Fe2Ru3Ni3 (Pmmm)

Fe2Ru3Ni3 was built from Fe2Co3Ni3 (Pmmm; itself made from Ni3Fe by substitution) by replacing Co by Ru.

PBEsol: plane-wave DFT, gave the structure
PET-OMat-S: machine-learned potential, relaxed for itself

Computing times, on virtual CPUs of a shared Intel Xeon (Granite Rapids) server
Method | k-points | One run
PBEsol | 10×10×5 | 91 s on 6 CPUs
PET-OMat-S | n/a | under 1 s on 1 CPU
One run is the wall time to compute the 8-atom cell from scratch, at fixed geometry with those k-points, plus any analysis of its bands, orbitals and charges, which differs between methods.

The density of states is a broadened average over interpolated bands, and can be 20% or more from the value at the Fermi level itself. Bulk Fe2Ru3Ni3 was computed with parallel spins. At its relaxed geometry under PBEsol, the lower of two antiparallel starts ends about 20 meV per magnetic atom higher, and no other order was tried.

Formation energy (eV/atom): PBEsol gives 0.102, PET-OMat-S gives 0.104
Spin moment per atom (μB): PBEsol gives 0.77
Volume per atom (Å³): PBEsol gives 11.74, PET-OMat-S gives 12.19
Bulk modulus (GPa): PET-OMat-S gives 212
Density of states at E_F (states/eV per atom): PBEsol gives 1.09

It has no band gap in PBEsol, and the states at the Fermi level are mainly Ru d, Ni d and Fe d.

At 0 K, PET-OMat-S finds no imaginary vibration in a supercell of 32 atoms. In PBEsol it is unstable against its elements.

{"space_group": "Pmmm (No. 47)", "abc_angstrom": [3.562, 3.615, 7.295], "angles": [90, 90, 90], "sites": [["Fe", "2q", 0, 0, 0.2526], ["Ru", "1b", 0.5, 0, 0], ["Ru", "2t", 0.5, 0.5, 0.2528], ["Ni", "1e", 0, 0.5, 0], ["Ni", "1d", 0.5, 0, 0.5], ["Ni", "1g", 0, 0.5, 0.5]]}